Crystal record: Na2AgAsS4 (I-4)

The starting structure is a calculated one from the Alexandria database (agm004762239).

The geometry is from HSE06 (VASP, 450 eV cutoff) under symmetry constraints. Values from r2SCAN (VASP) and the machine-learned potential SevenNet-l3i5 follow a separate relaxation.

Computing times, on virtual CPUs of a shared Intel Xeon server
Method | k-points | One run
HSE06 (VASP) | 3×3×3 | 7.8 min on 1 CPU
r2SCAN (VASP) | 5×5×5 | 2.6 min on 1 CPU
r2SCAN+rVV10 (VASP) | 5×5×5 | 5.1 min on 1 CPU
TASK (VASP) | 5×5×5 | 9.9 min on 1 CPU
SevenNet-l3i5 | n/a | under 1 s on 1 CPU
One run is the wall time to compute the 8-atom cell from scratch, at fixed geometry with those k-points, plus any analysis of its bands, orbitals and charges, which differs between methods. Semilocal runs correct the energies, forces and stresses of HSE06 (VASP) for a coarse k-mesh, and a single run's time leaves them out.

The formation energy's elemental references include the S8 molecule. The HSE06 k-mesh is coarse, which can put its gap about 0.05 eV off.

Property | HSE06 | r2SCAN | SevenNet-l3i5
Band gap (eV) | 2.39 | 1.49 | n/a
Formation energy (eV/atom) | −0.608 | −0.664 | −0.539
Volume per atom (Å³) | 23.47 | 23.07 | 23.76
Bulk modulus (GPa) | n/a | n/a | 23
Harmonic-mean electron mass (m_e) | n/a | 1.154 | n/a
Harmonic-mean hole mass (m_e) | n/a | 1.25 | n/a

In VASP, PBEsol gives a harmonic-mean hole mass of 2.28 m_e (while in GPAW it gives 2.50 m_e). PBEsol in the program GPAW disagrees on the harmonic-mean hole mass, giving 2.50 m_e. LDA in the program VASP disagrees on the harmonic-mean electron mass, giving 0.289 m_e.

At 0 K, PBEsol in the program GPAW finds no imaginary vibration at the zone centre, though SevenNet-l3i5 finds it unstable, with imaginary vibration in a supercell of 64 atoms (down to 29i cm⁻¹).

{"space_group": "I-4 (No. 82)", "abc_angstrom": [7.109, 7.109, 7.432], "angles": [90, 90, 90], "sites": [["Na", "2a", 0, 0, 0], ["Na", "2c", 0, 0.5, 0.25], ["S", "8g", 0.3342, 0.1872, 0.0831], ["As", "2d", 0.5, 0, 0.25], ["Ag", "2b", 0, 0, 0.5]]}

Ag has 4 S at 2.59 Å; As has 4 S at 2.17 Å.